Relaxed structures: NbB

Biaxial strain was applied to NbB in the (001) plane. Positive strain is tensile. The atoms and the rest of the lattice relaxed, so that the only stress is the imposed one.

NbB (Cmcm), relaxed in rSCAN (VASP):
{"group": "Cmcm", "cell": {"a": 3.297, "b": 8.737, "c": 3.162}, "sites": [["B", "4c", 0, 0.4419, 0.75], ["Nb", "4c", 0, 0.1453, 0.75]]}

NbB (Cmcm), relaxed in OFR2 (VASP):
{"group": "Cmcm", "cell": {"a": 3.285, "b": 8.705, "c": 3.163}, "sites": [["B", "4c", 0, 0.4405, 0.75], ["Nb", "4c", 0, 0.1455, 0.75]]}

NbB (Cmcm), relaxed in WC (SIESTA):
{"group": "Cmcm", "cell": {"a": 3.283, "b": 8.707, "c": 3.164}, "sites": [["B", "4c", 0, 0.4405, 0.75], ["Nb", "4c", 0, 0.1455, 0.75]]}

NbB (Cmcm), +0.75% biaxial strain in the (001) plane, relaxed in r2SCAN (VASP):
{"group": "Cmcm", "cell": {"a": 3.321, "b": 8.808, "c": 3.154}, "sites": [["B", "4c", 0, 0.4423, 0.75], ["Nb", "4c", 0, 0.145, 0.75]]}

NbB (Cmcm), +0.75% biaxial strain in the (001) plane, relaxed in PBEsol (VASP):
{"group": "Cmcm", "cell": {"a": 3.3, "b": 8.751, "c": 3.139}, "sites": [["B", "4c", 0, 0.4418, 0.75], ["Nb", "4c", 0, 0.1452, 0.75]]}

NbB (Cmcm), +0.75% biaxial strain in the (001) plane, relaxed in rSCAN (VASP):
{"group": "Cmcm", "cell": {"a": 3.321, "b": 8.802, "c": 3.15}, "sites": [["B", "4c", 0, 0.4426, 0.75], ["Nb", "4c", 0, 0.1451, 0.75]]}

NbB (Cmcm), +1.5% biaxial strain in the (001) plane, relaxed in r2SCAN (VASP):
{"group": "Cmcm", "cell": {"a": 3.346, "b": 8.874, "c": 3.142}, "sites": [["B", "4c", 0, 0.443, 0.75], ["Nb", "4c", 0, 0.1448, 0.75]]}

NbB (Cmcm), +1.5% biaxial strain in the (001) plane, relaxed in PBEsol (VASP):
{"group": "Cmcm", "cell": {"a": 3.324, "b": 8.817, "c": 3.127}, "sites": [["B", "4c", 0, 0.4425, 0.75], ["Nb", "4c", 0, 0.145, 0.75]]}

NbB (Cmcm), +1.5% biaxial strain in the (001) plane, relaxed in rSCAN (VASP):
{"group": "Cmcm", "cell": {"a": 3.346, "b": 8.868, "c": 3.137}, "sites": [["B", "4c", 0, 0.4433, 0.75], ["Nb", "4c", 0, 0.1449, 0.75]]}

NbB (Cmcm), +2.25% biaxial strain in the (001) plane, relaxed in r2SCAN (VASP):
{"group": "Cmcm", "cell": {"a": 3.371, "b": 8.94, "c": 3.13}, "sites": [["B", "4c", 0, 0.4437, 0.75], ["Nb", "4c", 0, 0.1445, 0.75]]}

NbB (Cmcm), +2.25% biaxial strain in the (001) plane, relaxed in PBEsol (VASP):
{"group": "Cmcm", "cell": {"a": 3.349, "b": 8.882, "c": 3.115}, "sites": [["B", "4c", 0, 0.4431, 0.75], ["Nb", "4c", 0, 0.1447, 0.75]]}

NbB (Cmcm), +2.25% biaxial strain in the (001) plane, relaxed in rSCAN (VASP):
{"group": "Cmcm", "cell": {"a": 3.371, "b": 8.934, "c": 3.125}, "sites": [["B", "4c", 0, 0.444, 0.75], ["Nb", "4c", 0, 0.1446, 0.75]]}

NbB (Cmcm), +2.25% biaxial strain in the (001) plane, relaxed in OFR2 (VASP):
{"group": "Cmcm", "cell": {"a": 3.359, "b": 8.9, "c": 3.126}, "sites": [["B", "4c", 0, 0.4423, 0.75], ["Nb", "4c", 0, 0.1449, 0.75]]}

NbB (Cmcm), +2.25% biaxial strain in the (001) plane, relaxed in WC (SIESTA):
{"group": "Cmcm", "cell": {"a": 3.357, "b": 8.903, "c": 3.127}, "sites": [["B", "4c", 0, 0.4423, 0.75], ["Nb", "4c", 0, 0.1449, 0.75]]}

NbB (Cmcm), +2.25% biaxial strain in the (001) plane, other dimensions held, relaxed in r2SCAN (VASP):
{"group": "Cmcm", "cell": {"a": 3.371, "b": 8.94, "c": 3.166}, "sites": [["B", "4c", 0, 0.4434, 0.75], ["Nb", "4c", 0, 0.1444, 0.75]]}

NbB (Cmcm), +2.25% biaxial strain in the (001) plane, other dimensions held, relaxed in PBEsol (VASP):
{"group": "Cmcm", "cell": {"a": 3.349, "b": 8.882, "c": 3.152}, "sites": [["B", "4c", 0, 0.4428, 0.75], ["Nb", "4c", 0, 0.1446, 0.75]]}

NbB (Cmcm), +2.25% biaxial strain in the (001) plane, other dimensions held, relaxed in rSCAN (VASP):
{"group": "Cmcm", "cell": {"a": 3.371, "b": 8.934, "c": 3.162}, "sites": [["B", "4c", 0, 0.4436, 0.75], ["Nb", "4c", 0, 0.1446, 0.75]]}
